Crystal record: Mo4Ti2CN5 (P3m1)

This crystal was derived from Mo4Cr2CN5 (P3m1; itself made from MoN by substitution) by replacing Cr by Ti.

How was it computed?
We optimised the atoms and lattice with plane-wave PBEsol in Quantum ESPRESSO, keeping the symmetry. For comparison we relaxed it with the machine-learned potential PET-OMat-S.

Computing times, on virtual CPUs of a shared server
Method | k-points | One run
PBEsol (Quantum ESPRESSO) | 12×12×2 | 6.7 min on 8 CPUs
r2SCAN (VASP) | 12×12×2 | not given
PET-OMat-S | n/a | under 1 s on 1 CPU
One run is the wall time to compute the 12-atom cell from scratch, at fixed geometry with those k-points, plus any analysis of its bands, orbitals and charges, which differs between methods.

A machine-learned potential finds that this structure, once disturbed, distorts and gains at least 7 meV per atom. The density of states is a broadened average over interpolated bands, and can be 20% or more from the value at the Fermi level itself. The formation energy's elemental references include diamond-cubic C.

Where are the atoms?
The crystal is trigonal (P3m1). Its primitive cell in fractional coordinates:
a, b, c = 2.861, 2.861, 16.577 Å; α, β, γ = 90°, 90°, 120°
C 0 0 0.7461
N 0 0 0.0845
N 0.6667 0.3333 0.2526
N 0 0 0.4226
N 0.6667 0.3333 0.5818
N 0.6667 0.3333 0.9172
Ti 0.3333 0.6667 0.5021
Ti 0.3333 0.6667 0.6612
Mo 0.3333 0.6667 0.9993
Mo 0.3333 0.6667 0.1678
Mo 0.3333 0.6667 0.3371
Mo 0.3333 0.6667 0.8278

What is known of its stability?
At 0 K, PET-OMat-S finds it unstable, with imaginary vibration in a supercell of 48 atoms (down to 141i cm⁻¹).

What does the calculation predict?
Formation energy (eV/atom): PBEsol gives −0.841, PET-OMat-S gives −0.705
Volume per atom (Å³): PBEsol gives 9.79, PET-OMat-S gives 10.10
Bulk modulus (GPa): PET-OMat-S gives 300
Density of states within 0.4 eV of E_F (states/eV per atom): PBEsol gives 0.48

It has no band gap in PBEsol, and the states at the Fermi level are mainly Mo d and Ti d.